Relaxed structures: NbNi2Al5

In NbNi2Al5, every Ni atom was replaced by Ir or Pt. Each began in the structure of NbNi2Al5, and the atoms and the lattice relaxed within its symmetry.

NbNi2Al5 (I4/mmm), relaxed in PBEsol (our DFT code):
{"group": "I4/mmm", "cell": {"a": 3.938, "c": 14.169}, "sites": [["Al", "2b", 0, 0, 0.5], ["Al", "8g", 0, 0.5, 0.1464], ["Nb", "2a", 0, 0, 0], ["Ni", "4e", 0, 0, 0.2425]]}

NbNi2Al5 (I4/mmm), relaxed in SCAN+rVV10 (VASP):
{"group": "I4/mmm", "cell": {"a": 3.942, "c": 14.02}, "sites": [["Al", "2b", 0, 0, 0.5], ["Al", "8g", 0, 0.5, 0.1477], ["Nb", "2a", 0, 0, 0], ["Ni", "4e", 0, 0, 0.2427]]}

NbNi2Al5 (I4/mmm), relaxed in HSE06 (our DFT code):
{"group": "I4/mmm", "cell": {"a": 3.949, "c": 14.167}, "sites": [["Al", "2b", 0, 0, 0.5], ["Al", "8g", 0, 0.5, 0.1475], ["Nb", "2a", 0, 0, 0], ["Ni", "4e", 0, 0, 0.241]]}

NbIr2Al5 (I4/mmm), relaxed in PBEsol (our DFT code):
{"group": "I4/mmm", "cell": {"a": 4.021, "c": 14.649}, "sites": [["Al", "2b", 0, 0, 0.5], ["Al", "8g", 0, 0.5, 0.1408], ["Ir", "4e", 0, 0, 0.2429], ["Nb", "2a", 0, 0, 0]]}

NbIr2Al5 (I4/mmm), relaxed in SCAN+rVV10 (VASP):
{"group": "I4/mmm", "cell": {"a": 4.019, "c": 14.446}, "sites": [["Al", "2b", 0, 0, 0.5], ["Al", "8g", 0, 0.5, 0.1422], ["Ir", "4e", 0, 0, 0.2449], ["Nb", "2a", 0, 0, 0]]}

NbIr2Al5 (I4/mmm), relaxed in HSE06 (our DFT code):
{"group": "I4/mmm", "cell": {"a": 4.026, "c": 14.65}, "sites": [["Al", "2b", 0, 0, 0.5], ["Al", "8g", 0, 0.5, 0.1419], ["Ir", "4e", 0, 0, 0.243], ["Nb", "2a", 0, 0, 0]]}

NbPt2Al5 (I4/mmm), relaxed in PBEsol (our DFT code):
{"group": "I4/mmm", "cell": {"a": 4.063, "c": 14.719}, "sites": [["Al", "2b", 0, 0, 0.5], ["Al", "8g", 0, 0.5, 0.1352], ["Nb", "2a", 0, 0, 0], ["Pt", "4e", 0, 0, 0.2355]]}

NbPt2Al5 (I4/mmm), relaxed in SCAN+rVV10 (VASP):
{"group": "I4/mmm", "cell": {"a": 4.078, "c": 14.433}, "sites": [["Al", "2b", 0, 0, 0.5], ["Al", "8g", 0, 0.5, 0.1387], ["Nb", "2a", 0, 0, 0], ["Pt", "4e", 0, 0, 0.2378]]}

NbPt2Al5 (I4/mmm), relaxed in HSE06 (our DFT code):
{"group": "I4/mmm", "cell": {"a": 4.077, "c": 14.738}, "sites": [["Al", "2b", 0, 0, 0.5], ["Al", "8g", 0, 0.5, 0.1364], ["Nb", "2a", 0, 0, 0], ["Pt", "4e", 0, 0, 0.2336]]}

NbIr2Al5 (I4/mmm), held on the lattice of NbNi2Al5, relaxed in r2SCAN (our DFT code):
{"group": "I4/mmm", "cell": {"a": 3.946, "c": 14.177}, "sites": [["Al", "2b", 0, 0, 0.5], ["Al", "8g", 0, 0.5, 0.139], ["Ir", "4e", 0, 0, 0.2438], ["Nb", "2a", 0, 0, 0]]}

NbIr2Al5 (I4/mmm), held on the lattice of NbNi2Al5, relaxed in PBEsol (our DFT code):
{"group": "I4/mmm", "cell": {"a": 3.938, "c": 14.17}, "sites": [["Al", "2b", 0, 0, 0.5], ["Al", "8g", 0, 0.5, 0.1386], ["Ir", "4e", 0, 0, 0.2436], ["Nb", "2a", 0, 0, 0]]}

NbIr2Al5 (I4/mmm), held on the lattice of NbNi2Al5, relaxed in SCAN+rVV10 (VASP):
{"group": "I4/mmm", "cell": {"a": 3.942, "c": 14.018}, "sites": [["Al", "2b", 0, 0, 0.5], ["Al", "8g", 0, 0.5, 0.1401], ["Ir", "4e", 0, 0, 0.2451], ["Nb", "2a", 0, 0, 0]]}

NbIr2Al5 (I4/mmm), held on the lattice of NbNi2Al5, relaxed in HSE06 (our DFT code):
{"group": "I4/mmm", "cell": {"a": 3.949, "c": 14.166}, "sites": [["Al", "2b", 0, 0, 0.5], ["Al", "8g", 0, 0.5, 0.1398], ["Ir", "4e", 0, 0, 0.2436], ["Nb", "2a", 0, 0, 0]]}
